Relaxed structures: GaAlO3

One point defect at a time was put into GaAlO3: Al vacancy; Al interstitial. The perfect cell has 40 atoms. Its lattice was held, and the atoms relaxed.

A neutral Al interstitial in GaAlO3 (R-3), 40-atom cell, spin-polarized, relaxed in PBEsol (VASP):
{"group": "R-3", "cell": {"a": 9.773, "c": 13.259}, "sites": [["Al", "3b", 0, 0, 0.5], ["Al", "6c", 0, 0, 0.3163], ["Al", "18f", 0.0043, 0.5036, 0.3494], ["Ga", "6c", 0, 0, 0.0914], ["Ga", "18f", 0.0114, 0.5038, 0.8598], ["O", "18f", 0.0016, 0.3489, 0.7484], ["O", "18f", 0.002, 0.153, 0.5857], ["O", "18f", 0.013, 0.8498, 0.7508], ["O", "18f", 0.0194, 0.8025, 0.0804]]}
